Relaxed structures: SeICl

In SeICl, every Se atom was replaced by S or Te. Each began in the structure of SeICl, and the atoms and the lattice relaxed within its symmetry.

SeICl (P1), relaxed in rVV10 (our DFT code):
6
Lattice="5.5357 -0.316 -0.2681 0.7908 6.4295 -0.7011 0.5957 1.2427 5.7753" pbc="T T T"
Se 1.129 2.066 -0.03
I 4.704 3.456 0.274
Cl 2.822 5.629 0.872
I 2.133 4.263 3.302
Cl 4.428 1.421 3.93
Se 6.872 7.302 4.67

SeICl (P1), relaxed in optPBE-vdW (VASP):
6
Lattice="5.6879 -0.2588 -0.2654 0.8845 6.5148 -0.6526 0.6371 1.3143 5.8247" pbc="T T T"
Se 1.089 2.124 0.019
I 4.814 3.551 0.323
Cl 2.94 5.698 0.987
I 2.194 4.388 3.411
Cl 4.745 1.504 3.868
Se 0.654 1.288 5.638

SeICl (P1), relaxed in LDA (GPAW) (doubtful: it relaxed to a cell whose proportions differ from the given one's by over 8%):
6
Lattice="5.2773 -0.2874 -0.1693 0.7718 6.1962 -0.475 0.6906 1.404 6.0105" pbc="T T T"
Se 1.213 1.967 -0.093
I 4.585 3.326 0.407
Cl 2.684 5.38 1.04
I 2.11 4.245 3.492
Cl 4.211 1.739 4.536
Se 6.659 7.239 5.373

SeICl (P1), relaxed in HSE06+D3 (VASP):
6
Lattice="5.853 -0.1432 -0.1473 1.0405 6.5238 -0.3891 0.83 1.5662 6.0411" pbc="T T T"
Se 1.095 2.151 0.059
I 5.047 3.624 0.538
Cl 3.129 5.568 1.263
I 2.415 4.574 3.696
Cl 5.161 1.99 4.307
Se 0.867 1.631 5.875

SeICl (P1), relaxed in PBEsol+D3 (SIESTA):
6
Lattice="5.4336 -0.3725 -0.279 0.7063 6.2783 -0.6554 0.5577 1.2457 5.7521" pbc="T T T"
Se 1.18 2.037 -0.065
I 4.628 3.324 0.227
Cl 2.715 5.389 0.802
I 2.077 4.186 3.239
Cl 4.166 1.446 4.099
Se 6.604 7.073 4.768

SICl (P1), relaxed in r2SCAN+D3(BJ) (our DFT code):
6
Lattice="5.7389 -0.5158 -0.2552 0.5653 6.1514 -0.9799 0.5584 0.9033 5.6655" pbc="T T T"
S 0.776 2.1 -0.177
I 4.644 3.15 0.199
Cl 2.724 4.975 0.838
I 2.002 3.875 3.218
Cl 4.826 0.73 3.678
S 0.6 1.139 5.29

SICl (started in P1), relaxed in rVV10 (our DFT code) (doubtful: it relaxed to a cell whose proportions differ from the given one's by over 8%):
{"group": "Cm", "cell": {"a": 8.151, "b": 7.969, "c": 6.217, "beta": 93.24}, "sites": [["Cl", "2a", 0.1888, 0.5, 0.9111], ["Cl", "2a", 0.3024, 0, 0.1761], ["I", "4b", 0.4193, 0.2538, 0.4507], ["S", "2a", 0.0397, 0, 0.6732], ["S", "2a", 0.4423, 0.5, 0.97]]}

TeICl (P1), relaxed in r2SCAN+D3(BJ) (our DFT code) (doubtful):
6
Lattice="3.9804 1.029 0.7462 2.064 7.3454 -0.4029 1.9555 1.8708 8.0431" pbc="T T T"
Te 2.325 7.378 -0.181
I 4.988 5.199 2.015
Cl 4.144 1.769 3.229
Cl 3.635 8.65 5.184
I 6.115 6.088 5.961
Te 4.006 4.216 7.443

TeICl (P1), relaxed in rVV10 (our DFT code):
6
Lattice="4.0801 1.0532 0.7631 2.1588 7.2521 -0.2806 2.0418 1.9805 7.9613" pbc="T T T"
Te 2.423 7.245 -0.007
I 5.083 5.263 2.09
Cl 4.284 1.82 3.33
Cl 3.801 8.583 5.265
I 6.385 6.154 5.833
Te 4.12 4.308 7.376

TeICl (P1), relaxed in optPBE-vdW (VASP):
6
Lattice="4.0723 1.044 0.7582 2.1294 7.4186 -0.4573 2.0231 1.8336 8.1417" pbc="T T T"
Te 2.381 7.461 -0.225
I 5.113 5.308 1.987
Cl 4.244 1.837 3.282
Cl 3.759 8.631 5.236
I 6.309 6.053 5.992
Te 4.113 4.2 7.512

TeICl (P1), relaxed in LDA (CP2K):
6
Lattice="3.9646 1.0093 0.7368 2.0414 7.0734 -0.1399 1.9199 2.0777 7.7555" pbc="T T T"
Te 2.311 6.998 0.115
I 4.856 5.081 2.112
Cl 4.201 1.683 3.275
Cl 1.564 1.508 5.362
I 6.08 6.219 5.748
Te 3.933 4.341 7.225

SICl (P1), held on the lattice of SeICl, relaxed in r2SCAN+D3(BJ) (our DFT code):
6
Lattice="5.6364 -0.3004 -0.2044 0.8241 6.4371 -0.5267 0.6906 1.4034 5.8778" pbc="T T T"
S 0.86 2.066 -0.06
I 4.752 3.436 0.447
Cl 3.008 5.415 1.182
I 2.201 4.382 3.546
Cl 4.804 1.585 4.099
S 0.706 1.643 5.615

SICl (P1), held on the lattice of SeICl, relaxed in rVV10 (our DFT code):
6
Lattice="5.5353 -0.316 -0.2684 0.7907 6.4293 -0.7016 0.5954 1.2421 5.7751" pbc="T T T"
S 0.864 2.036 -0.084
I 4.631 3.44 0.342
Cl 2.901 5.514 1.076
I 2.1 4.288 3.404
Cl 4.642 1.327 3.788
S 0.622 1.415 5.458

SICl (P1), held on the lattice of SeICl, relaxed in LDA (GPAW) (doubtful: it relaxed to a cell whose proportions differ from the given one's by over 8%):
6
Lattice="5.27 -0.2816 -0.1607 0.7776 6.1981 -0.4612 0.7023 1.4172 6.0329" pbc="T T T"
S 0.971 1.949 -0.1
I 4.515 3.349 0.448
Cl 2.761 5.255 1.186
I 2.118 4.217 3.613
Cl 4.376 1.706 4.5
S 5.974 1.285 5.709

SICl (P1), held on the lattice of SeICl, relaxed in HSE06+D3 (VASP):
6
Lattice="5.7873 -0.1592 -0.1534 1.0117 6.5214 -0.4032 0.8112 1.5522 6.037" pbc="T T T"
S 0.843 2.088 -0.053
I 4.968 3.549 0.576
Cl 3.212 5.576 1.501
I 2.376 4.58 3.696
Cl 5.226 1.836 4.18
S 6.608 1.669 5.628
